Computed properties of Al5GaN6 (P4/mmm)

This crystal was derived from Sc5InN6 (P4/mmm; itself made from ScN by substitution) by replacing Sc by Al, then replacing In by Ga.

Method
We optimised the atoms and lattice with plane-wave r2SCAN in VASP, keeping the symmetry. We then ran G0W0@PBEsol (VASP) on the result. For comparison we relaxed it with PBEsol (ABINIT).

Computing times, on virtual CPUs of a shared server
Method | k-points | One run
r2SCAN (VASP) | 9×9×2 | not given
PBEsol (ABINIT) | 9×9×2 | not given
MS2 (GPAW) | 9×9×2 | 81 s on 4 CPUs
HSE06@PBE (GPAW) | 5×5×1 | 51 s on 2 CPUs
G0W0@PBEsol (VASP) | 4×4×1 | not given
One run is the wall time to compute the 12-atom cell from scratch, at fixed geometry with those k-points, plus any analysis of its bands, orbitals and charges, which differs between methods.

The G0W0@PBEsol gap is rough, as its k-mesh is coarse.

Structure
data_Al5GaN6
_symmetry_space_group_name_H-M 'P4/mmm'
_symmetry_Int_Tables_number 123
_cell_length_a 2.876
_cell_length_b 2.876
_cell_length_c 12.22
_cell_angle_alpha 90
_cell_angle_beta 90
_cell_angle_gamma 90
loop_
_atom_site_label
_atom_site_fract_x
_atom_site_fract_y
_atom_site_fract_z
N1 0 0 0.1642
N2 0.5 0.5 0.3279
N3 0 0 0.5
N4 0.5 0.5 0
Al1 0 0 0
Al2 0.5 0.5 0.1639
Al3 0 0 0.3292
Ga1 0.5 0.5 0.5

Al has 6 N at 2.00 to 2.09 Å; Ga has 6 N at 2.03 to 2.10 Å.

Properties
Band gap (eV): r2SCAN gives 3.37, G0W0@PBEsol gives 4.21, PBEsol gives 2.73
Formation energy (eV/atom): r2SCAN gives −1.290, PBEsol gives −1.205
Volume per atom (Å³): r2SCAN gives 8.43, PBEsol gives 8.47
Harmonic-mean electron mass (m_e): r2SCAN gives 0.535, PBEsol gives 0.504

In r2SCAN the gap is indirect; the valence edge is mainly N p and Ga d; the conduction edge is mainly Ga s.

Stability
At 0 K, LDA in the program VASP finds no imaginary vibration at the zone centre.